Relaxed structures: BeZnSnPbAs4

In BeZnSnPbAs4, every As atom was replaced by P, Sb or Bi. Each began in the structure of BeZnSnPbAs4, and the atoms and the lattice relaxed within its symmetry.

BeZnSnPbAs4 (I-4), relaxed in vdW-DF2 (VASP):
{"group": "I-4", "cell": {"a": 6.013, "c": 12.115}, "sites": [["As", "8g", 0.2003, 0.2243, 0.8783], ["Be", "2a", 0, 0, 0], ["Pb", "2b", 0, 0, 0.5], ["Sn", "2c", 0, 0.5, 0.25], ["Zn", "2d", 0, 0.5, 0.75]]}

BeZnSnPbAs4 (I-4), relaxed in HISS (our DFT code):
{"group": "I-4", "cell": {"a": 5.745, "c": 11.579}, "sites": [["As", "8g", 0.2093, 0.2291, 0.8781], ["Be", "2a", 0, 0, 0], ["Pb", "2b", 0, 0, 0.5], ["Sn", "2c", 0, 0.5, 0.25], ["Zn", "2d", 0, 0.5, 0.75]]}

BeZnSnPbP4 (I-4), relaxed in PBEsol (our DFT code):
{"group": "I-4", "cell": {"a": 5.534, "c": 11.165}, "sites": [["Be", "2a", 0, 0, 0], ["P", "8g", 0.2026, 0.2278, 0.8776], ["Pb", "2b", 0, 0, 0.5], ["Sn", "2c", 0, 0.5, 0.25], ["Zn", "2d", 0, 0.5, 0.75]]}

BeZnSnPbP4 (I-4), relaxed in HSE06 (our DFT code):
{"group": "I-4", "cell": {"a": 5.565, "c": 11.207}, "sites": [["Be", "2a", 0, 0, 0], ["P", "8g", 0.2086, 0.2275, 0.8784], ["Pb", "2b", 0, 0, 0.5], ["Sn", "2c", 0, 0.5, 0.25], ["Zn", "2d", 0, 0.5, 0.75]]}

BeZnSnPbP4 (I-4), relaxed in HISS (our DFT code):
{"group": "I-4", "cell": {"a": 5.537, "c": 11.146}, "sites": [["Be", "2a", 0, 0, 0], ["P", "8g", 0.2109, 0.2288, 0.8783], ["Pb", "2b", 0, 0, 0.5], ["Sn", "2c", 0, 0.5, 0.25], ["Zn", "2d", 0, 0.5, 0.75]]}

BeZnSnPbSb4 (I-4), relaxed in PBEsol (our DFT code):
{"group": "I-4", "cell": {"a": 6.183, "c": 12.48}, "sites": [["Be", "2a", 0, 0, 0], ["Pb", "2b", 0, 0, 0.5], ["Sb", "8g", 0.2018, 0.2306, 0.8773], ["Sn", "2c", 0, 0.5, 0.25], ["Zn", "2d", 0, 0.5, 0.75]]}

BeZnSnPbSb4 (I-4), relaxed in HSE06 (our DFT code):
{"group": "I-4", "cell": {"a": 6.223, "c": 12.53}, "sites": [["Be", "2a", 0, 0, 0], ["Pb", "2b", 0, 0, 0.5], ["Sb", "8g", 0.2073, 0.2306, 0.878], ["Sn", "2c", 0, 0.5, 0.25], ["Zn", "2d", 0, 0.5, 0.75]]}

BeZnSnPbSb4 (I-4), relaxed in HISS (our DFT code):
{"group": "I-4", "cell": {"a": 6.191, "c": 12.461}, "sites": [["Be", "2a", 0, 0, 0], ["Pb", "2b", 0, 0, 0.5], ["Sb", "8g", 0.2093, 0.2317, 0.8778], ["Sn", "2c", 0, 0.5, 0.25], ["Zn", "2d", 0, 0.5, 0.75]]}

BeZnSnPbBi4 (I-4), relaxed in PBEsol (our DFT code):
{"group": "I-4", "cell": {"a": 6.366, "c": 12.921}, "sites": [["Be", "2a", 0, 0, 0], ["Bi", "8g", 0.2012, 0.2308, 0.8776], ["Pb", "2b", 0, 0, 0.5], ["Sn", "2c", 0, 0.5, 0.25], ["Zn", "2d", 0, 0.5, 0.75]]}

BeZnSnPbBi4 (I-4), relaxed in vdW-DF2 (VASP):
{"group": "I-4", "cell": {"a": 6.691, "c": 13.515}, "sites": [["Be", "2a", 0, 0, 0], ["Bi", "8g", 0.2019, 0.2275, 0.8788], ["Pb", "2b", 0, 0, 0.5], ["Sn", "2c", 0, 0.5, 0.25], ["Zn", "2d", 0, 0.5, 0.75]]}

BeZnSnPbBi4 (I-4), relaxed in HSE06 (our DFT code):
{"group": "I-4", "cell": {"a": 6.403, "c": 12.966}, "sites": [["Be", "2a", 0, 0, 0], ["Bi", "8g", 0.2057, 0.2306, 0.8781], ["Pb", "2b", 0, 0, 0.5], ["Sn", "2c", 0, 0.5, 0.25], ["Zn", "2d", 0, 0.5, 0.75]]}

BeZnSnPbBi4 (I-4), relaxed in HISS (our DFT code):
{"group": "I-4", "cell": {"a": 6.368, "c": 12.886}, "sites": [["Be", "2a", 0, 0, 0], ["Bi", "8g", 0.2074, 0.2317, 0.8778], ["Pb", "2b", 0, 0, 0.5], ["Sn", "2c", 0, 0.5, 0.25], ["Zn", "2d", 0, 0.5, 0.75]]}

BeZnSnPbP4 (I-4), held on the lattice of BeZnSnPbAs4, relaxed in r2SCAN (our DFT code):
{"group": "I-4", "cell": {"a": 5.778, "c": 11.649}, "sites": [["Be", "2a", 0, 0, 0], ["P", "8g", 0.2105, 0.2286, 0.8768], ["Pb", "2b", 0, 0, 0.5], ["Sn", "2c", 0, 0.5, 0.25], ["Zn", "2d", 0, 0.5, 0.75]]}

BeZnSnPbP4 (I-4), held on the lattice of BeZnSnPbAs4, relaxed in PBEsol (our DFT code):
{"group": "I-4", "cell": {"a": 5.743, "c": 11.62}, "sites": [["Be", "2a", 0, 0, 0], ["P", "8g", 0.2075, 0.2284, 0.877], ["Pb", "2b", 0, 0, 0.5], ["Sn", "2c", 0, 0.5, 0.25], ["Zn", "2d", 0, 0.5, 0.75]]}

BeZnSnPbP4 (I-4), held on the lattice of BeZnSnPbAs4, relaxed in HSE06 (our DFT code):
{"group": "I-4", "cell": {"a": 5.777, "c": 11.65}, "sites": [["Be", "2a", 0, 0, 0], ["P", "8g", 0.2142, 0.2279, 0.8778], ["Pb", "2b", 0, 0, 0.5], ["Sn", "2c", 0, 0.5, 0.25], ["Zn", "2d", 0, 0.5, 0.75]]}

BeZnSnPbP4 (I-4), held on the lattice of BeZnSnPbAs4, relaxed in HISS (our DFT code):
{"group": "I-4", "cell": {"a": 5.746, "c": 11.576}, "sites": [["Be", "2a", 0, 0, 0], ["P", "8g", 0.2168, 0.2295, 0.8776], ["Pb", "2b", 0, 0, 0.5], ["Sn", "2c", 0, 0.5, 0.25], ["Zn", "2d", 0, 0.5, 0.75]]}
